Computed properties of SrMg2Y (P4/mmm)

The starting structure is a calculated one from the Alexandria database (agm003182942).

We optimised the atoms and lattice with plane-wave PBEsol, keeping the symmetry. For comparison we relaxed it with the machine-learned potential MACE-MPA-0.

Computing times, on virtual CPUs of a shared AMD EPYC server
Method | k-points | One run
PBEsol | 9×9×5 | 21 s on 1 CPU
r2SCAN | 9×9×5 | 28 s on 1 CPU
HSE06 | 7×7×4 | 39 s on 2 CPUs
HSEsol | 7×7×4 | 40 s on 2 CPUs
MACE-MPA-0 | n/a | under 1 s on 1 CPU
One run is the wall time to compute the 4-atom cell from scratch, at fixed geometry with those k-points, plus any analysis of its bands, orbitals and charges, which differs between methods.

The plasma energy is the unscreened one, from the bands' slopes on the Fermi surface, which was sampled on a fine grid of its own, and not on the k-mesh. It is not the plasmon's energy, which is shifted by transitions between bands. Among metals that have been measured, Drude fits to optical data mostly come within 10% of such values for simple and noble metals. They are up to about 40% lower for transition metals and their compounds, and lower still for strongly correlated ones. The mean over directions is a root mean square, and can be far from the value in any one direction: here the values in the basal plane and along c differ by a factor of up to 1.5. The resistivity is only the part that phonons cause in a perfect, ordered crystal, by the Boltzmann equation with harmonic phonons and no thermal expansion. In tests, half of 74 compounds measured 1.1 to 2 times r2SCAN's value, or 1.2 to 2.1 times PBEsol's, in part from their defects. A quarter measured more, carbides often several times as much, and a few about a third less than was computed. The mean over directions is the inverse of the mean conductivity, and is near a polycrystal's value.

data_SrMg2Y
_symmetry_space_group_name_H-M 'P4/mmm'
_symmetry_Int_Tables_number 123
_cell_length_a 3.942
_cell_length_b 3.942
_cell_length_c 7.854
_cell_angle_alpha 90
_cell_angle_beta 90
_cell_angle_gamma 90
loop_
_atom_site_label
_atom_site_fract_x
_atom_site_fract_y
_atom_site_fract_z
Mg1 0.5 0.5 0.2827
Sr1 0 0 0
Y1 0 0 0.5

Property | PBEsol | MACE-MPA-0
Formation energy (eV/atom) | −0.057 | −0.055
Volume per atom (Å³) | 30.51 | 31.46
Resistivity from phonons at 300 K (mean over directions), in μΩ cm | 66.1 | n/a
Drude plasma energy (mean over directions), in eV | 3.03 | n/a

It has no band gap in PBEsol. It has none in HSE06 or HSEsol either. r2SCAN in a DFT program disagrees on the resistivity from phonons at 300 K (mean over directions), giving 46.3 μΩ cm.

At 0 K, PBEsol finds no imaginary vibration in a supercell of 72 atoms.